Relaxed structures: YAlO3

One point defect at a time was put into YAlO3: O vacancy (5-fold site); Y vacancy; Al-on-Y antisite. The perfect cell has 40 atoms. Its lattice was held, and the atoms relaxed.

A neutral O vacancy (5-fold site) in YAlO3 (Imma), 40-atom cell, relaxed in r2SCAN:
{"group": "Fmm2", "cell": {"a": 10.406, "b": 14.834, "c": 10.486}, "sites": [["Al", "8c", 0, 0.1245, 0.8748], ["Al", "8c", 0, 0.1252, 0.3744], ["Al", "16e", 0.2499, 0.1247, 0.6251], ["O", "4a", 0, 0, 0.9204], ["O", "8b", 0.25, 0.25, 0.1686], ["O", "8c", 0, 0.2499, 0.3314], ["O", "8d", 0.2499, 0, 0.5816], ["O", "16e", 0.1245, 0.1478, 0.5001], ["O", "16e", 0.1247, 0.1012, 0.7494], ["O", "16e", 0.1248, 0.1009, 0.2503], ["O", "16e", 0.1252, 0.1495, 0.0001], ["Y", "4a", 0, 0, 0.1331], ["Y", "4a", 0, 0, 0.6267], ["Y", "8b", 0.25, 0.25, 0.3814], ["Y", "8c", 0, 0.2492, 0.6188], ["Y", "8d", 0.2492, 0, 0.8687]]}

A neutral Y vacancy in YAlO3 (Imma), 40-atom cell, spin-polarized, relaxed in r2SCAN:
{"group": "Fmm2", "cell": {"a": 10.406, "b": 14.834, "c": 10.486}, "sites": [["Al", "8c", 0, 0.1249, 0.6244], ["Al", "8c", 0, 0.1275, 0.1282], ["Al", "16e", 0.2482, 0.122, 0.3722], ["O", "4a", 0, 0, 0.1593], ["O", "4a", 0, 0, 0.6651], ["O", "8b", 0.25, 0.25, 0.417], ["O", "8c", 0, 0.2495, 0.0818], ["O", "8d", 0.2348, 0, 0.8307], ["O", "16e", 0.1232, 0.1493, 0.7514], ["O", "16e", 0.1244, 0.101, 0.0024], ["O", "16e", 0.1276, 0.1493, 0.2475], ["O", "16e", 0.1307, 0.1082, 0.5057], ["Y", "4a", 0, 0, 0.8772], ["Y", "8b", 0.25, 0.25, 0.1297], ["Y", "8c", 0, 0.2454, 0.3694], ["Y", "8d", 0.2452, 0, 0.6186]]}

A neutral Al-on-Y antisite in YAlO3 (Imma), 40-atom cell, relaxed in r2SCAN:
{"group": "Fmm2", "cell": {"a": 10.406, "b": 14.834, "c": 10.486}, "sites": [["Al", "4a", 0, 0, 0.4088], ["Al", "8c", 0, 0.1236, 0.1348], ["Al", "8c", 0, 0.1239, 0.62], ["Al", "16e", 0.2492, 0.1223, 0.3721], ["O", "4a", 0, 0, 0.22], ["O", "4a", 0, 0, 0.6655], ["O", "8b", 0.25, 0.25, 0.4205], ["O", "8c", 0, 0.2467, 0.5768], ["O", "8d", 0.2307, 0, 0.8277], ["O", "16e", 0.1171, 0.0902, 0.4851], ["O", "16e", 0.1252, 0.0988, 0.0073], ["O", "16e", 0.1253, 0.1475, 0.7452], ["O", "16e", 0.1278, 0.1549, 0.2484], ["Y", "4a", 0, 0, 0.8789], ["Y", "8b", 0.25, 0.25, 0.1316], ["Y", "8c", 0, 0.2495, 0.8663], ["Y", "8d", 0.245, 0, 0.6194]]}
